Crystal record: PbIrF6 (R-3)

The starting structure is a calculated one, made by putting other elements into a structure from the Materials Project or the Crystallography Open Database and relaxing it with the learned potential PET-OMat.

Structure relaxed by r2SCAN in the program VASP. Relaxed separately: PBEsol (VASP) and the machine-learned potential SevenNet-l3i5.

Computing times, on virtual CPUs of a shared Intel Xeon server
Method | k-points | One run
r2SCAN (VASP) | 8×8×8 | not given
r2SCAN (GPAW) | 8×8×8 | 9.8 min on 8 CPUs
PBEsol (VASP) | 8×8×8 | not given
HLE17 (VASP) | 8×8×8 | not given
SevenNet-l3i5 | n/a | under 1 s on 1 CPU
One run is the wall time to compute the 8-atom cell from scratch, at fixed geometry with those k-points, plus any analysis of its bands, orbitals and charges, which differs between methods.

r2SCAN often misses the gap of magnetic compounds like this one. The density of states is a broadened average over interpolated bands, and can be 20% or more from the value at the Fermi level itself. The spins were started parallel, and another order may lie lower.

The crystal is trigonal (R-3). Its primitive cell in extended XYZ format, in Å:
8
Lattice="2.6494 1.5296 5.1413 -2.6494 1.5296 5.1413 0 -3.0593 5.1413" pbc="T T T"
F 1.571 0.165 8.863
F -1.571 -0.165 6.561
F -0.643 -1.443 8.863
F 0.643 1.443 6.561
F -0.929 1.278 8.863
F 0.929 -1.278 6.561
Ir 0 0 7.712
Pb 0 0 0

Property | r2SCAN | PBEsol | SevenNet-l3i5
Formation energy (eV/atom) | −1.997 | −1.797 | −1.901
Spin moment per atom (μB) | 0.13 | 0.12 | n/a
Volume per atom (Å³) | 15.63 | 15.91 | 18.39
Bulk modulus (GPa) | n/a | n/a | 13
Density of states at E_F (states/eV per atom) | 0.84 | 0.86 | n/a

It has no band gap in r2SCAN, and the states at the Fermi level are mainly Ir d and F p. The hybrid HSE06 in the program VASP has no result, as it failed a test of convergence.

At 0 K, SevenNet-l3i5 finds no imaginary vibration in a supercell of 64 atoms.